Relaxed structures: InGa2Al4P7

In InGa2Al4P7, every In atom was replaced by Sc, Sb or Lu. Each began in the structure of InGa2Al4P7, and the atoms and the lattice relaxed within its symmetry.

InGa2Al4P7 (Imm2), relaxed in PBEsol (VASP):
{"group": "Imm2", "cell": {"a": 3.899, "b": 3.902, "c": 38.673}, "sites": [["Al", "2b", 0, 0.5, 0.1437], ["Al", "2b", 0, 0.5, 0.2833], ["Al", "2b", 0, 0.5, 0.5737], ["Al", "2b", 0, 0.5, 0.8534], ["Ga", "2b", 0, 0.5, 0.0039], ["Ga", "2b", 0, 0.5, 0.7135], ["In", "2b", 0, 0.5, 0.4287], ["P", "2a", 0, 0, 0.0387], ["P", "2a", 0, 0, 0.1786], ["P", "2a", 0, 0, 0.3183], ["P", "2a", 0, 0, 0.4695], ["P", "2a", 0, 0, 0.6087], ["P", "2a", 0, 0, 0.7483], ["P", "2a", 0, 0, 0.8879]]}

ScGa2Al4P7 (Imm2), relaxed in PBEsol (VASP):
{"group": "Imm2", "cell": {"a": 3.884, "b": 3.885, "c": 39.075}, "sites": [["Al", "2a", 0, 0, 0.1476], ["Al", "2a", 0, 0, 0.4257], ["Al", "2a", 0, 0, 0.7174], ["Al", "2a", 0, 0, 0.8561], ["Ga", "2a", 0, 0, 0.2867], ["Ga", "2a", 0, 0, 0.9951], ["P", "2b", 0, 0.5, 0.0298], ["P", "2b", 0, 0.5, 0.1826], ["P", "2b", 0, 0.5, 0.3214], ["P", "2b", 0, 0.5, 0.4604], ["P", "2b", 0, 0.5, 0.6128], ["P", "2b", 0, 0.5, 0.7521], ["P", "2b", 0, 0.5, 0.8909], ["Sc", "2a", 0, 0, 0.5713]]}

SbGa2Al4P7 (Imm2), unstable to distortion according to a learned potential, relaxed in PBEsol (VASP):
{"group": "Imm2", "cell": {"a": 3.879, "b": 3.881, "c": 40.013}, "sites": [["Al", "2a", 0, 0, 0.1448], ["Al", "2a", 0, 0, 0.2803], ["Al", "2a", 0, 0, 0.5767], ["Al", "2a", 0, 0, 0.8483], ["Ga", "2a", 0, 0, 0.009], ["Ga", "2a", 0, 0, 0.7125], ["P", "2b", 0, 0.5, 0.0426], ["P", "2b", 0, 0.5, 0.1787], ["P", "2b", 0, 0.5, 0.3144], ["P", "2b", 0, 0.5, 0.4754], ["P", "2b", 0, 0.5, 0.6107], ["P", "2b", 0, 0.5, 0.7464], ["P", "2b", 0, 0.5, 0.8818], ["Sb", "2a", 0, 0, 0.4284]]}

LuGa2Al4P7 (Imm2), unstable to distortion according to a learned potential, relaxed in PBEsol (VASP):
{"group": "Imm2", "cell": {"a": 3.904, "b": 3.904, "c": 39.323}, "sites": [["Al", "2a", 0, 0, 0.1496], ["Al", "2a", 0, 0, 0.4245], ["Al", "2a", 0, 0, 0.7186], ["Al", "2a", 0, 0, 0.8557], ["Ga", "2a", 0, 0, 0.2871], ["Ga", "2a", 0, 0, 0.9931], ["Lu", "2a", 0, 0, 0.5713], ["P", "2b", 0, 0.5, 0.0273], ["P", "2b", 0, 0.5, 0.1842], ["P", "2b", 0, 0.5, 0.3214], ["P", "2b", 0, 0.5, 0.4588], ["P", "2b", 0, 0.5, 0.6153], ["P", "2b", 0, 0.5, 0.7529], ["P", "2b", 0, 0.5, 0.8901]]}
